Relaxed structures: GeBiGa3Te7

Biaxial strain was applied to GeBiGa3Te7 in the (0001) plane. Positive strain is tensile. Indices refer to the conventional cell of the ordered crystal (P3m1). The atoms and the rest of the lattice relaxed, so that the only stress is the imposed one.

GeBiGa3Te7 (P3m1), unstable to distortion according to a learned potential, relaxed in r2SCAN+rVV10:
{"group": "P3m1", "cell": {"a": 4.1, "c": 23.624}, "sites": [["Bi", "1b", "1/3", "2/3", 0.0795], ["Ga", "1b", "1/3", "2/3", 0.3491], ["Ga", "1c", "2/3", "1/3", 0.6558], ["Ga", "1c", "2/3", "1/3", 0.9091], ["Ge", "1a", 0, 0, 0.502], ["Te", "1a", 0, 0, 0.292], ["Te", "1a", 0, 0, 0.7123], ["Te", "1a", 0, 0, 0.987], ["Te", "1b", "1/3", "2/3", 0.5727], ["Te", "1b", "1/3", "2/3", 0.8512], ["Te", "1c", "2/3", "1/3", 0.1583], ["Te", "1c", "2/3", "1/3", 0.431]]}

GeBiGa3Te7 (P3m1), -0.75% biaxial strain in the (0001) plane, relaxed in r2SCAN+rVV10:
{"group": "P3m1", "cell": {"a": 4.068, "c": 23.788}, "sites": [["Bi", "1b", "1/3", "2/3", 0.0794], ["Ga", "1b", "1/3", "2/3", 0.3493], ["Ga", "1c", "2/3", "1/3", 0.6556], ["Ga", "1c", "2/3", "1/3", 0.9094], ["Ge", "1a", 0, 0, 0.502], ["Te", "1a", 0, 0, 0.292], ["Te", "1a", 0, 0, 0.7122], ["Te", "1a", 0, 0, 0.9869], ["Te", "1b", "1/3", "2/3", 0.5727], ["Te", "1b", "1/3", "2/3", 0.8514], ["Te", "1c", "2/3", "1/3", 0.1583], ["Te", "1c", "2/3", "1/3", 0.4309]]}

GeBiGa3Te7 (P3m1), -0.75% biaxial strain in the (0001) plane, relaxed in rVV10:
{"group": "P3m1", "cell": {"a": 4.193, "c": 23.543}, "sites": [["Bi", "1b", "1/3", "2/3", 0.0811], ["Ga", "1b", "1/3", "2/3", 0.3441], ["Ga", "1c", "2/3", "1/3", 0.6614], ["Ga", "1c", "2/3", "1/3", 0.9062], ["Ge", "1a", 0, 0, 0.5022], ["Te", "1a", 0, 0, 0.2848], ["Te", "1a", 0, 0, 0.7198], ["Te", "1a", 0, 0, 0.9884], ["Te", "1b", "1/3", "2/3", 0.5748], ["Te", "1b", "1/3", "2/3", 0.8468], ["Te", "1c", "2/3", "1/3", 0.1621], ["Te", "1c", "2/3", "1/3", 0.4284]]}

GeBiGa3Te7 (P3m1), +0.75% biaxial strain in the (0001) plane, relaxed in r2SCAN+rVV10:
{"group": "P3m1", "cell": {"a": 4.13, "c": 23.455}, "sites": [["Bi", "1b", "1/3", "2/3", 0.0797], ["Ga", "1b", "1/3", "2/3", 0.3489], ["Ga", "1c", "2/3", "1/3", 0.6558], ["Ga", "1c", "2/3", "1/3", 0.909], ["Ge", "1a", 0, 0, 0.5019], ["Te", "1a", 0, 0, 0.2919], ["Te", "1a", 0, 0, 0.7122], ["Te", "1a", 0, 0, 0.9874], ["Te", "1b", "1/3", "2/3", 0.5726], ["Te", "1b", "1/3", "2/3", 0.8511], ["Te", "1c", "2/3", "1/3", 0.1586], ["Te", "1c", "2/3", "1/3", 0.431]]}

GeBiGa3Te7 (P3m1), +0.75% biaxial strain in the (0001) plane, relaxed in rVV10:
{"group": "P3m1", "cell": {"a": 4.257, "c": 23.058}, "sites": [["Bi", "1b", "1/3", "2/3", 0.0814], ["Ga", "1b", "1/3", "2/3", 0.3435], ["Ga", "1c", "2/3", "1/3", 0.6622], ["Ga", "1c", "2/3", "1/3", 0.9047], ["Ge", "1a", 0, 0, 0.5024], ["Te", "1a", 0, 0, 0.2841], ["Te", "1a", 0, 0, 0.7212], ["Te", "1a", 0, 0, 0.9883], ["Te", "1b", "1/3", "2/3", 0.5757], ["Te", "1b", "1/3", "2/3", 0.8448], ["Te", "1c", "2/3", "1/3", 0.1631], ["Te", "1c", "2/3", "1/3", 0.4286]]}

GeBiGa3Te7 (P3m1), +1.5% biaxial strain in the (0001) plane, relaxed in r2SCAN+rVV10:
{"group": "P3m1", "cell": {"a": 4.161, "c": 23.261}, "sites": [["Bi", "1b", "1/3", "2/3", 0.0797], ["Ga", "1b", "1/3", "2/3", 0.3489], ["Ga", "1c", "2/3", "1/3", 0.6562], ["Ga", "1c", "2/3", "1/3", 0.9083], ["Ge", "1a", 0, 0, 0.5021], ["Te", "1a", 0, 0, 0.292], ["Te", "1a", 0, 0, 0.7125], ["Te", "1a", 0, 0, 0.9873], ["Te", "1b", "1/3", "2/3", 0.5728], ["Te", "1b", "1/3", "2/3", 0.8505], ["Te", "1c", "2/3", "1/3", 0.1585], ["Te", "1c", "2/3", "1/3", 0.4312]]}

GeBiGa3Te7 (P3m1), +1.5% biaxial strain in the (0001) plane, relaxed in rVV10:
{"group": "P3m1", "cell": {"a": 4.288, "c": 22.776}, "sites": [["Bi", "1b", "1/3", "2/3", 0.0812], ["Ga", "1b", "1/3", "2/3", 0.3434], ["Ga", "1c", "2/3", "1/3", 0.6627], ["Ga", "1c", "2/3", "1/3", 0.9036], ["Ge", "1a", 0, 0, 0.5029], ["Te", "1a", 0, 0, 0.2838], ["Te", "1a", 0, 0, 0.7224], ["Te", "1a", 0, 0, 0.9877], ["Te", "1b", "1/3", "2/3", 0.5768], ["Te", "1b", "1/3", "2/3", 0.8432], ["Te", "1c", "2/3", "1/3", 0.1631], ["Te", "1c", "2/3", "1/3", 0.4292]]}

GeBiGa3Te7 (P3m1), +1.5% biaxial strain in the (0001) plane, other dimensions held, relaxed in r2SCAN+rVV10:
{"group": "P3m1", "cell": {"a": 4.161, "c": 23.629}, "sites": [["Bi", "1b", "1/3", "2/3", 0.0792], ["Ga", "1b", "1/3", "2/3", 0.3499], ["Ga", "1c", "2/3", "1/3", 0.6547], ["Ga", "1c", "2/3", "1/3", 0.9095], ["Ge", "1a", 0, 0, 0.502], ["Te", "1a", 0, 0, 0.2939], ["Te", "1a", 0, 0, 0.7102], ["Te", "1a", 0, 0, 0.9875], ["Te", "1b", "1/3", "2/3", 0.5719], ["Te", "1b", "1/3", "2/3", 0.8524], ["Te", "1c", "2/3", "1/3", 0.1569], ["Te", "1c", "2/3", "1/3", 0.4318]]}

GeBiGa3Te7 (P3m1), +1.5% biaxial strain in the (0001) plane, other dimensions held, relaxed in rVV10:
{"group": "P3m1", "cell": {"a": 4.288, "c": 23.315}, "sites": [["Bi", "1b", "1/3", "2/3", 0.0811], ["Ga", "1b", "1/3", "2/3", 0.3438], ["Ga", "1c", "2/3", "1/3", 0.6614], ["Ga", "1c", "2/3", "1/3", 0.9054], ["Ge", "1a", 0, 0, 0.5022], ["Te", "1a", 0, 0, 0.2855], ["Te", "1a", 0, 0, 0.7193], ["Te", "1a", 0, 0, 0.9891], ["Te", "1b", "1/3", "2/3", 0.5748], ["Te", "1b", "1/3", "2/3", 0.8466], ["Te", "1c", "2/3", "1/3", 0.1614], ["Te", "1c", "2/3", "1/3", 0.4294]]}
